Relaxed structures: Zr4ZnIn

Films of Zr4ZnIn were cut with (010), (100) or (110) faces. Each has the bulk's composition, and bare surfaces. Indices refer to the conventional cell of the ordered crystal (C2/m). The in-plane lattice was held at the bulk's, and all atoms relaxed.

The (010) surface of Zr4ZnIn (C2/m), 7.8 Å film, relaxed in r2SCAN:
24
Lattice="6.6341 0.0002 0 -3.2959 10.1347 0 0 0 18.8443" pbc="T T F"
In 1.669 5.067 6.515
Zr 1.602 1.577 6.706
Zr 5.027 1.563 6.666
Zn -1.648 5.067 6.709
Zr -1.689 8.572 6.666
Zr 1.736 8.558 6.706
Zr 3.378 3.342 8.39
Zr -0.057 3.402 8.392
Zr 3.396 6.733 8.392
Zr -0.04 6.793 8.39
Zn 0 0 8.519
In 3.317 0 8.552
Zn -1.648 5.067 10.326
In 1.669 5.067 10.292
Zr 1.608 1.726 10.454
Zr 5.043 1.665 10.453
Zr 1.73 8.409 10.454
Zr -1.705 8.47 10.453
Zn 0 0 12.136
Zr 3.384 3.49 12.139
Zr -0.046 6.644 12.139
Zr -0.041 3.504 12.179
Zr 3.379 6.631 12.179
In 3.317 0 12.329

The (010) surface of Zr4ZnIn (C2/m), 7.8 Å film, relaxed in PBEsol:
24
Lattice="6.5057 0 0 -3.2324 9.7549 0 0 0 18.8443" pbc="T T F"
In 1.637 4.877 6.395
Zr 1.575 1.544 6.644
Zr 4.939 1.531 6.617
Zn -1.616 4.877 6.648
Zr -1.666 8.224 6.617
Zr 1.698 8.211 6.644
Zr 3.299 3.241 8.397
Zr -0.042 3.286 8.405
Zr -0.026 6.514 8.397
Zr 3.315 6.468 8.405
Zn 0 0 8.48
In 3.253 0 8.501
In 1.637 4.877 10.343
Zr 1.591 1.637 10.447
Zr 4.932 1.591 10.439
Zn -1.616 4.877 10.365
Zr 1.683 8.118 10.447
Zr -1.658 8.164 10.439
Zn 0 0 12.196
Zr -0.049 3.346 12.227
Zr 3.315 3.333 12.2
Zr -0.041 6.422 12.2
Zr 3.323 6.408 12.227
In 3.253 0 12.449

The (100) surface of Zr4ZnIn (C2/m), 14.6 Å film, relaxed in r2SCAN:
18
Lattice="3.823 0 0 0 6.6341 0 0 0 25.9418" pbc="T T F"
Zr 0 3.588 6.383
Zr 0 6.374 6.379
In 1.912 1.649 7.737
Zn 1.912 5.011 7.993
Zr 0 3.389 9.467
Zr 0 6.6 9.546
Zr 1.912 1.751 11.319
Zr 1.912 4.91 11.364
In 0 0.021 12.971
Zn 0 3.338 12.971
Zr 1.912 1.765 14.577
Zr 1.912 4.925 14.623
Zr 0 0.076 16.396
Zr 0 3.287 16.475
Zn 1.912 1.664 17.949
In 1.912 5.027 18.204
Zr 0 0.302 19.562
Zr 0 3.087 19.559

The (100) surface of Zr4ZnIn (C2/m), 14.6 Å film, relaxed in PBEsol:
18
Lattice="3.8961 0 0 0 6.5057 0 0 0 25.9418" pbc="T T F"
Zr 0 3.485 6.621
Zr 0 6.269 6.627
In 1.948 1.617 7.958
Zn 1.948 4.907 8.169
Zr 0 3.322 9.608
Zr 0 6.476 9.681
Zr 1.948 1.717 11.393
Zr 1.948 4.819 11.434
In 0 0.02 12.971
Zn 0 3.273 12.971
Zr 1.948 1.728 14.508
Zr 1.948 4.829 14.549
Zr 0 0.07 16.261
Zr 0 3.224 16.334
Zn 1.948 1.64 17.773
In 1.948 4.929 17.984
Zr 0 0.278 19.314
Zr 0 3.061 19.321
